Relaxed structures: CoRe2O8

One point defect at a time was put into CoRe2O8: O vacancy (1-fold site); Re vacancy. The perfect cell has 33 atoms. Its lattice was held, and the atoms relaxed.

CoRe2O8 (P-3), spin-polarized, relaxed in r2SCAN+rVV10 (VASP):
{"group": "P-3", "cell": {"a": 5.681, "c": 5.888}, "sites": [["Co", "1a", 0, 0, 0], ["O", "2d", "1/3", "2/3", 0.4158], ["O", "6g", 0.1657, 0.3317, 0.8069], ["Re", "2d", "1/3", "2/3", 0.7093]]}

CoRe2O8 (started in P-3), spin-polarized, relaxed in rev-vdW-DF2 (VASP):
{"group": "P-3m1", "cell": {"a": 5.702, "c": 6.062}, "sites": [["Co", "1a", 0, 0, 0], ["O", "2d", "1/3", "2/3", 0.4275], ["O", "6i", 0.1653, 0.3305, 0.8114], ["Re", "2d", "1/3", "2/3", 0.7148]]}

A neutral O vacancy (1-fold site) in CoRe2O8 (P-3), 33-atom cell, spin-polarized, relaxed in rev-vdW-DF2 (VASP):
{"group": "R3", "cell": {"a": 9.876, "c": 18.185}, "sites": [["Co", "9b", 0.0031, 0.6693, 0.6659], ["O", "3a", 0, 0, 0.4754], ["O", "3a", 0, 0, 0.8079], ["O", "9b", 0.0021, 0.5032, 0.7295], ["O", "9b", 0.0028, 0.329, 0.524], ["O", "9b", 0.0072, 0.8361, 0.6039], ["O", "9b", 0.1592, 0.6686, 0.9341], ["O", "9b", 0.1664, 0.8295, 0.7325], ["O", "9b", 0.1669, 0.8323, 0.3935], ["O", "9b", 0.1679, 0.6704, 0.6034], ["Re", "3a", 0, 0, 0.2541], ["Re", "3a", 0, 0, 0.5712], ["Re", "3a", 0, 0, 0.9037], ["Re", "9b", 0.0001, 0.332, 0.4284]]}

A neutral Re vacancy in CoRe2O8 (P-3), 33-atom cell, spin-polarized, relaxed in r2SCAN+rVV10 (VASP):
{"group": "R3", "cell": {"a": 9.84, "c": 17.663}, "sites": [["Co", "9b", 0.0295, 0.6714, 0.9901], ["O", "3a", 0, 0, 0.2631], ["O", "3a", 0, 0, 0.4672], ["O", "3a", 0, 0, 0.8022], ["O", "9b", 0.0108, 0.5139, 0.3868], ["O", "9b", 0.0114, 0.8379, 0.9321], ["O", "9b", 0.0146, 0.4993, 0.0517], ["O", "9b", 0.0267, 0.3594, 0.5196], ["O", "9b", 0.0286, 0.5143, 0.7362], ["O", "9b", 0.1647, 0.0962, 0.2879], ["O", "9b", 0.1765, 0.6903, 0.2611], ["Re", "3a", 0, 0, 0.5645], ["Re", "3a", 0, 0, 0.8998], ["Re", "9b", 0.0021, 0.3445, 0.4229]]}

A neutral Re vacancy in CoRe2O8 (P-3), 33-atom cell, spin-polarized, relaxed in rev-vdW-DF2 (VASP):
{"group": "R3", "cell": {"a": 9.876, "c": 18.185}, "sites": [["Co", "9b", 0.0295, 0.6715, 0.9901], ["O", "3a", 0, 0, 0.2593], ["O", "3a", 0, 0, 0.4738], ["O", "3a", 0, 0, 0.8058], ["O", "9b", 0.0026, 0.3136, 0.8504], ["O", "9b", 0.0045, 0.8335, 0.933], ["O", "9b", 0.0109, 0.5112, 0.386], ["O", "9b", 0.0191, 0.5028, 0.0532], ["O", "9b", 0.0277, 0.5177, 0.7346], ["O", "9b", 0.1768, 0.6919, 0.2652], ["O", "9b", 0.1791, 0.1192, 0.2828], ["Re", "3a", 0, 0, 0.569], ["Re", "3a", 0, 0, 0.9014], ["Re", "9b", 0.0079, 0.3338, 0.7556]]}
